Y3LuCo4 (Cm)

This crystal was modelled from YCo (Cmcm) by replacing 25% of the Y by Lu in an ordered pattern.

Structure relaxed by r2SCAN in our DFT code. Relaxed separately: PBEsol (our DFT code) and the machine-learned potential SevenNet-l3i5.

Computing times, on virtual CPUs of a shared AMD EPYC server
Method | k-points | One run
r2SCAN (our DFT code) | 7×7×7 | 4 min on 1 CPU
PBEsol (our DFT code) | 7×7×7 | 2.5 min on 1 CPU
MS-B86bl (VASP) | 7×7×7 | not given
SevenNet-l3i5 | n/a | under 1 s on 1 CPU
One run is the wall time to compute the 8-atom cell from scratch, at fixed geometry with those k-points, plus any analysis of its bands, orbitals and charges, which differs between methods.

The properties listed below are for a state with no moment on Co. The density of states is a broadened average over interpolated bands, and can be 20% or more from the value at the Fermi level itself.

Property | r2SCAN | PBEsol | SevenNet-l3i5
Formation energy (eV/atom) | −0.050 | −0.194 | −0.254
Volume per atom (Å³) | 19.68 | 18.87 | 19.72
Bulk modulus (GPa) | n/a | 81 | 64
Density of states within 0.4 eV of E_F (states/eV per atom) | 1.04 | 1.14 | n/a
Shear modulus (GPa) | n/a | 33 | 14
Debye temperature from elasticity (K) | n/a | 264 | 173

It has no band gap in r2SCAN, and the states at the Fermi level are mainly Co d.

At 0 K, r2SCAN finds no imaginary vibration at the zone centre. Its r2SCAN energy of mixing from YCo and LuCo in the Cmcm structure is +3 meV/atom.

The crystal is monoclinic (Cm). Its primitive cell in POSCAR format:
Y3LuCo4
1.0
2.0454 -5.0052 0
4.0933 0.001 3.8411
-4.0933 -0.001 3.8411
Co Lu Y
4 1 3
Direct
0.1065 0.3454 0.9046
0.0979 0.8538 0.3962
0.8912 0.6511 0.097
0.8912 0.153 0.5989
0.7148 0.197 0.053
0.7108 0.6966 0.5534
0.2938 0.8028 0.9497
0.2938 0.3003 0.4472